Relaxed structures: CaY2Ru

Films of CaY2Ru with (110) faces were cut to different thicknesses. Each has the bulk's composition, and bare surfaces. Indices refer to the conventional cell of the ordered crystal (P4/mmm). The in-plane lattice was held at the bulk's, and all atoms relaxed.

CaY2Ru (P4/mmm), relaxed in PBEsol:
{"group": "P4/mmm", "cell": {"a": 3.402, "c": 9.442}, "sites": [["Ca", "1a", 0, 0, 0], ["Ru", "1b", 0, 0, 0.5], ["Y", "2h", 0.5, 0.5, 0.3284]]}

CaY2Ru (P4/mmm), relaxed in r2SCAN+rVV10:
{"group": "P4/mmm", "cell": {"a": 3.436, "c": 9.549}, "sites": [["Ca", "1a", 0, 0, 0], ["Ru", "1b", 0, 0, 0.5], ["Y", "2h", 0.5, 0.5, 0.3296]]}

The (110) surface of CaY2Ru (P4/mmm), 4.8 Å film, relaxed in r2SCAN:
8
Lattice="9.5905 0 0 0 4.8796 0 0 0 15.4018" pbc="T T F"
Ca 0 2.44 6.346
Y 3.195 0 6.484
Y 6.395 0 6.484
Ru 4.795 2.44 6.73
Ru 4.795 0 8.672
Y 3.195 2.44 8.918
Y 6.395 2.44 8.918
Ca 0 0 9.056

The (110) surface of CaY2Ru (P4/mmm), 4.8 Å film, relaxed in PBEsol:
8
Lattice="9.4414 0 0 0 4.8106 0 0 0 15.4018" pbc="T T F"
Ca 0 2.405 6.361
Y 3.129 0 6.493
Y 6.312 0 6.493
Ru 4.721 2.405 6.747
Ru 4.721 0 8.655
Y 3.129 2.405 8.909
Y 6.312 2.405 8.909
Ca 0 0 9.041

The (110) surface of CaY2Ru (P4/mmm), 4.8 Å film, relaxed in r2SCAN+rVV10:
8
Lattice="9.5485 0 0 0 4.8593 0 0 0 15.4018" pbc="T T F"
Ca 0 2.43 6.343
Y 3.176 0 6.481
Y 6.373 0 6.481
Ru 4.774 2.43 6.731
Ru 4.774 0 8.671
Y 3.176 2.43 8.921
Y 6.373 2.43 8.921
Ca 0 0 9.059

The (110) surface of CaY2Ru (P4/mmm), 7.2 Å film, relaxed in r2SCAN:
12
Lattice="9.5905 0 0 0 4.8796 0 0 0 17.8036" pbc="T T F"
Ca 0 2.44 6.115
Y 3.206 0 6.464
Y 6.384 0 6.464
Ru 4.795 2.44 6.717
Ca 0 0 8.902
Ru 4.795 0 8.902
Y 3.127 2.44 8.902
Y 6.464 2.44 8.902
Ru 4.795 2.44 11.087
Y 3.206 0 11.34
Y 6.384 0 11.34
Ca 0 2.44 11.689

The (110) surface of CaY2Ru (P4/mmm), 7.2 Å film, relaxed in PBEsol:
12
Lattice="9.4414 0 0 0 4.8106 0 0 0 17.8036" pbc="T T F"
Ca 0 2.405 6.149
Y 3.145 0 6.492
Y 6.296 0 6.492
Ru 4.721 2.405 6.749
Ca 0 0 8.902
Ru 4.721 0 8.902
Y 3.056 2.405 8.902
Y 6.385 2.405 8.902
Ru 4.721 2.405 11.054
Y 3.145 0 11.312
Y 6.296 0 11.312
Ca 0 2.405 11.654

The (110) surface of CaY2Ru (P4/mmm), 7.2 Å film, relaxed in r2SCAN+rVV10:
12
Lattice="9.5485 0 0 0 4.8593 0 0 0 17.8036" pbc="T T F"
Ca 0 2.43 6.108
Y 3.187 0 6.464
Y 6.361 0 6.464
Ru 4.774 2.43 6.722
Ca 0 0 8.902
Ru 4.774 0 8.902
Y 3.105 2.43 8.902
Y 6.443 2.43 8.902
Ru 4.774 2.43 11.082
Y 3.187 0 11.34
Y 6.361 0 11.34
Ca 0 2.43 11.695

The (110) surface of CaY2Ru (P4/mmm), 9.6 Å film, relaxed in r2SCAN:
16
Lattice="9.5905 0 0 0 4.8796 0 0 0 20.2054" pbc="T T F"
Ca 0 2.44 6.002
Y 3.211 0 6.443
Y 6.38 0 6.443
Ru 4.795 2.44 6.732
Ca 0 0 8.707
Ru 4.795 0 8.867
Y 3.139 2.44 8.884
Y 6.452 2.44 8.884
Y 3.139 0 11.321
Y 6.452 0 11.321
Ru 4.795 2.44 11.339
Ca 0 2.44 11.498
Ru 4.795 0 13.474
Y 3.211 2.44 13.762
Y 6.38 2.44 13.762
Ca 0 0 14.203

The (110) surface of CaY2Ru (P4/mmm), 9.6 Å film, relaxed in PBEsol:
16
Lattice="9.4414 0 0 0 4.8106 0 0 0 20.2054" pbc="T T F"
Ca 0 2.405 6.064
Y 3.151 0 6.49
Y 6.291 0 6.49
Ru 4.721 2.405 6.784
Ca 0 0 8.726
Ru 4.721 0 8.881
Y 3.068 2.405 8.9
Y 6.373 2.405 8.9
Y 3.068 0 11.305
Y 6.373 0 11.305
Ru 4.721 2.405 11.324
Ca 0 2.405 11.479
Ru 4.721 0 13.422
Y 3.151 2.405 13.715
Y 6.291 2.405 13.715
Ca 0 0 14.142

The (110) surface of CaY2Ru (P4/mmm), 9.6 Å film, relaxed in r2SCAN+rVV10:
16
Lattice="9.5485 0 0 0 4.8593 0 0 0 20.2054" pbc="T T F"
Ca 0 2.43 5.999
Y 3.192 0 6.449
Y 6.357 0 6.449
Ru 4.774 2.43 6.741
Ca 0 0 8.709
Ru 4.774 0 8.874
Y 3.117 2.43 8.89
Y 6.431 2.43 8.89
Y 3.117 0 11.315
Y 6.431 0 11.315
Ru 4.774 2.43 11.332
Ca 0 2.43 11.496
Ru 4.774 0 13.464
Y 3.192 2.43 13.756
Y 6.357 2.43 13.756
Ca 0 0 14.207

The (110) surface of CaY2Ru (P4/mmm), 12.0 Å film, relaxed in r2SCAN:
20
Lattice="9.5905 0 0 0 4.8796 0 0 0 22.6072" pbc="T T F"
Ca 0 2.44 5.964
Y 3.215 0 6.431
Y 6.375 0 6.431
Ru 4.795 2.44 6.72
Ca 0 0 8.652
Ru 4.795 0 8.878
Y 3.139 2.44 8.874
Y 6.452 2.44 8.874
Y 3.171 0 11.304
Y 6.419 0 11.304
Ca 0 2.44 11.304
Ru 4.795 2.44 11.304
Ru 4.795 0 13.729
Y 3.139 2.44 13.734
Y 6.452 2.44 13.734
Ca 0 0 13.955
Ru 4.795 2.44 15.887
Y 3.215 0 16.176
Y 6.375 0 16.176
Ca 0 2.44 16.644

The (110) surface of CaY2Ru (P4/mmm), 12.0 Å film, relaxed in PBEsol:
20
Lattice="9.4414 0 0 0 4.8106 0 0 0 22.6072" pbc="T T F"
Ca 0 2.405 6.039
Y 3.154 0 6.491
Y 6.287 0 6.491
Ru 4.721 2.405 6.789
Ca 0 0 8.685
Ru 4.721 0 8.907
Y 3.068 2.405 8.903
Y 6.374 2.405 8.903
Y 3.107 0 11.304
Y 6.334 0 11.304
Ca 0 2.405 11.304
Ru 4.721 2.405 11.304
Ru 4.721 0 13.7
Y 3.068 2.405 13.704
Y 6.374 2.405 13.704
Ca 0 0 13.923
Ru 4.721 2.405 15.818
Y 3.154 0 16.117
Y 6.287 0 16.117
Ca 0 2.405 16.568

The (110) surface of CaY2Ru (P4/mmm), 12.0 Å film, relaxed in r2SCAN+rVV10:
20
Lattice="9.5485 0 0 0 4.8593 0 0 0 22.6072" pbc="T T F"
Ca 0 2.43 5.964
Y 3.196 0 6.44
Y 6.353 0 6.44
Ru 4.774 2.43 6.733
Ca 0 0 8.657
Ru 4.774 0 8.887
Y 3.117 2.43 8.883
Y 6.431 2.43 8.883
Y 3.151 0 11.304
Y 6.398 0 11.304
Ca 0 2.43 11.304
Ru 4.774 2.43 11.304
Ru 4.774 0 13.72
Y 3.117 2.43 13.725
Y 6.431 2.43 13.725
Ca 0 0 13.951
Ru 4.774 2.43 15.875
Y 3.196 0 16.167
Y 6.353 0 16.167
Ca 0 2.43 16.643
